Relaxed structures: IrCu7

One point defect at a time was put into IrCu7: Cu vacancy (site 1 of 4); Cu vacancy (site 2 of 4); Ir vacancy. The perfect cell has 32 atoms. Its lattice was held, and the atoms relaxed.

A neutral Cu vacancy (site 1 of 4) in IrCu7 (P4/mmm), 32-atom cell, relaxed in PBEsol (VASP):
{"group": "Imm2", "cell": {"a": 7.246, "b": 7.246, "c": 14.338}, "sites": [["Cu", "2a", 0, 0, 0.121], ["Cu", "2a", 0, 0, 0.6214], ["Cu", "2a", 0, 0, 0.8786], ["Cu", "2b", 0, 0.5, 0.121], ["Cu", "2b", 0, 0.5, 0.3785], ["Cu", "2b", 0, 0.5, 0.6253], ["Cu", "2b", 0, 0.5, 0.8774], ["Cu", "4c", 0.2462, 0, 0.4979], ["Cu", "4c", 0.2481, 0.5, 0.5], ["Cu", "4d", 0, 0.2481, 0.4993], ["Cu", "4d", 0, 0.2504, 0.2503], ["Cu", "4d", 0, 0.2509, 0.999], ["Cu", "4d", 0, 0.2515, 0.7511], ["Cu", "8e", 0.2474, 0.2485, 0.3781], ["Cu", "8e", 0.2493, 0.2498, 0.6215], ["Ir", "4c", 0.2427, 0, 0.2522], ["Ir", "4c", 0.2498, 0, 0.7504]]}

A neutral Cu vacancy (site 2 of 4) in IrCu7 (P4/mmm), 32-atom cell, relaxed in PBEsol (VASP):
{"group": "I4/mmm", "cell": {"a": 7.246, "c": 14.338}, "sites": [["Cu", "2a", 0, 0, 0], ["Cu", "4c", 0, 0.5, 0], ["Cu", "4d", 0, 0.5, 0.25], ["Cu", "4e", 0, 0, 0.2485], ["Cu", "8f", 0.25, 0.25, 0.25], ["Cu", "16n", 0, 0.2472, 0.3716], ["Cu", "16n", 0, 0.2512, 0.1268], ["Ir", "8h", 0.2431, 0.2431, 0.5]]}

A neutral Ir vacancy in IrCu7 (P4/mmm), 32-atom cell, relaxed in PBEsol (VASP):
{"group": "I4/mmm", "cell": {"a": 7.246, "c": 14.338}, "sites": [["Cu", "4d", 0, 0.5, 0.25], ["Cu", "4e", 0, 0, 0.2498], ["Cu", "8f", 0.25, 0.25, 0.25], ["Cu", "8h", 0.2455, 0.2455, 0], ["Cu", "16n", 0, 0.2463, 0.1261], ["Cu", "16n", 0, 0.2509, 0.3726], ["Ir", "2b", 0, 0, 0.5], ["Ir", "4c", 0, 0.5, 0]]}
